Monoclinic PtPd2NiSi2Ge2 from first principles

PtPd2NiSi2Ge2 was modelled from PtPd2NiGe4 (Pm; itself made from NiGe by substitution) by replacing 50% of the Ge by Si in an ordered pattern.

We optimised the atoms and lattice with plane-wave PBEsol in Quantum ESPRESSO, keeping the symmetry. For comparison we relaxed it with the machine-learned potential PET-OMat-S.

Computing times, on virtual CPUs of a shared server
Method | k-points | One run
PBEsol (Quantum ESPRESSO) | 7×10×6 | 2.8 min on 8 CPUs
LAK (VASP) | 7×10×6 | not given
PET-OMat-S | n/a | under 1 s on 1 CPU
One run is the wall time to compute the 8-atom cell from scratch, at fixed geometry with those k-points, plus any analysis of its bands, orbitals and charges, which differs between methods.

The density of states is a broadened average over interpolated bands, and can be 20% or more from the value at the Fermi level itself. The properties listed below are for a state with no moment on Ni.

Property | Method and value
Formation energy (eV/atom) | PBEsol gives −0.542, PET-OMat-S gives −0.461
Volume per atom (Å³) | PBEsol gives 14.60, PET-OMat-S gives 15.20
Bulk modulus (GPa) | PET-OMat-S gives 140
Density of states within 0.4 eV of E_F (states/eV per atom) | PBEsol gives 0.28

It has no band gap in PBEsol.

At 0 K, PET-OMat-S finds no imaginary vibration in a supercell of 64 atoms. Its PBEsol energy of mixing from PtPd2NiGe4 and PtPd2NiSi4 in the Pm structure is +7 meV/atom.

data_PtPd2NiSi2Ge2
_symmetry_space_group_name_H-M 'Pm'
_symmetry_Int_Tables_number 6
_cell_length_a 5.539
_cell_length_b 3.522
_cell_length_c 5.989
_cell_angle_alpha 90
_cell_angle_beta 90.55
_cell_angle_gamma 90
loop_
_atom_site_label
_atom_site_fract_x
_atom_site_fract_y
_atom_site_fract_z
Ni1 0.9954 0.5 0.1904
Ge1 0.6935 0 0.0913
Si1 0.3076 0.5 0.9263
Ge2 0.1692 0 0.4039
Si2 0.8269 0.5 0.5728
Pd1 0.5046 0 0.6923
Pd2 0.4947 0.5 0.3112
Pt1 0.008 0 0.8119